Crystal record: Pt4Te4SSe3 (Cm)

This crystal was modelled from Sn4S5Se3 (P3m1; itself made from SnS2 by substitution) by replacing 80% of the S by Te in an ordered pattern, then replacing Sn by Pt.

How was it computed?
We optimised the atoms and lattice with plane-wave rVV10 in our DFT code, keeping the symmetry. For comparison we relaxed it with r2SCAN+rVV10 (VASP).

Computing times, on virtual CPUs of a shared AMD EPYC server
Method | k-points | One run
rVV10 (our DFT code) | 4×4×5 | 84 s on 1 CPU
TM (VASP) | 4×4×5 | not given
r2SCAN+rVV10 (VASP) | 4×4×5 | not given
HISS (our DFT code) | 2×2×3 | 2.2 min on 1 CPU
HSE06 (our DFT code) | 2×2×3 | 1.9 min on 1 CPU
One run is the wall time to compute the 12-atom cell from scratch, at fixed geometry with those k-points, plus any analysis of its bands, orbitals and charges, which differs between methods.

The formation energy's elemental references include the S8 molecule. The density of states is a broadened average over interpolated bands, and can be 20% or more from the value at the Fermi level itself. The geometry comes from the rVV10 functional, which tends to make lattice constants too large, by up to about 3%.

What does the calculation predict?
Formation energy (eV/atom): rVV10 gives −0.338
Volume per atom (Å³): rVV10 gives 23.98, r2SCAN+rVV10 gives 22.85
Bulk modulus (GPa): rVV10 gives 53
Density of states within 0.4 eV of E_F (states/eV per atom): rVV10 gives 0.36, r2SCAN+rVV10 gives 0.30
Shear modulus (GPa): rVV10 gives 28

It has no band gap in rVV10, and the states at the Fermi level are mainly Te p and Pt d. r2SCAN+rVV10 in our DFT code has no result, as it relaxes the parent to another structure.

What is known of its stability?
At 0 K, rVV10 finds no imaginary vibration at the zone centre.

Where are the atoms?
The crystal is monoclinic (Cm). Its primitive cell in extended XYZ format, in Å:
12
Lattice="7.8846 -0.0022 0.0548 -3.9442 6.8316 0 0.0455 0.0263 5.3435" pbc="T T T"
Te -0.021 6.818 1.437
Te 1.95 3.404 1.437
Te 4.009 2.315 3.87
Te 3.952 6.836 1.587
S 5.903 3.408 1.143
Se 2.031 5.727 4.211
Se -1.939 5.742 3.992
Se 0.059 2.281 3.992
Pt -0.018 4.544 5.334
Pt 2 1.155 5.335
Pt 3.989 4.556 0.053
Pt 5.94 1.177 0.053